Relaxed structures: YCuO3

In YCuO3, every Cu atom was replaced by Ag or Au. Each began in the structure of YCuO3, and the atoms and the lattice relaxed within its symmetry.

YCuO3 (R-3c), unstable to distortion according to a learned potential, relaxed in WC (GPAW):
{"group": "R-3c", "cell": {"a": 5.436, "c": 12.384}, "sites": [["Cu", "6b", 0, 0, 0], ["O", "18e", 0, 0.4091, 0.25], ["Y", "6a", 0, 0, 0.25]]}

YCuO3 (R-3c), unstable to distortion according to a learned potential, relaxed in MS-B86bl (VASP):
{"group": "R-3c", "cell": {"a": 5.461, "c": 12.656}, "sites": [["Cu", "6b", 0, 0, 0], ["O", "18e", 0, 0.4108, 0.25], ["Y", "6a", 0, 0, 0.25]]}

YAgO3 (R-3c), unstable to distortion according to a learned potential, relaxed in PBEsol (VASP):
{"group": "R-3c", "cell": {"a": 5.757, "c": 12.864}, "sites": [["Ag", "6b", 0, 0, 0], ["O", "18e", 0, 0.3824, 0.25], ["Y", "6a", 0, 0, 0.25]]}

YAgO3 (R-3c), unstable to distortion according to a learned potential, relaxed in WC (GPAW):
{"group": "R-3c", "cell": {"a": 5.761, "c": 12.866}, "sites": [["Ag", "6b", 0, 0, 0], ["O", "18e", 0, 0.3812, 0.25], ["Y", "6a", 0, 0, 0.25]]}

YAgO3 (R-3c), unstable to distortion according to a learned potential, relaxed in MS-B86bl (VASP):
{"group": "R-3c", "cell": {"a": 5.793, "c": 13.26}, "sites": [["Ag", "6b", 0, 0, 0], ["O", "18e", 0, 0.3814, 0.25], ["Y", "6a", 0, 0, 0.25]]}

YAuO3 (R-3c), unstable to distortion according to a learned potential, relaxed in r2SCAN (VASP):
{"group": "R-3c", "cell": {"a": 5.891, "c": 12.921}, "sites": [["Au", "6b", 0, 0, 0], ["O", "18e", 0, 0.3757, 0.25], ["Y", "6a", 0, 0, 0.25]]}

YAuO3 (R-3c), unstable to distortion according to a learned potential, relaxed in PBEsol (VASP):
{"group": "R-3c", "cell": {"a": 5.874, "c": 12.756}, "sites": [["Au", "6b", 0, 0, 0], ["O", "18e", 0, 0.3753, 0.25], ["Y", "6a", 0, 0, 0.25]]}

YAgO3 (R-3c), held on the lattice of YCuO3, relaxed in r2SCAN (VASP):
{"group": "R-3c", "cell": {"a": 5.427, "c": 12.523}, "sites": [["Ag", "6b", 0, 0, 0], ["O", "18e", 0, 0.3901, 0.25], ["Y", "6a", 0, 0, 0.25]]}

YAgO3 (R-3c), held on the lattice of YCuO3, relaxed in PBEsol (VASP):
{"group": "R-3c", "cell": {"a": 5.422, "c": 12.386}, "sites": [["Ag", "6b", 0, 0, 0], ["O", "18e", 0, 0.3892, 0.25], ["Y", "6a", 0, 0, 0.25]]}
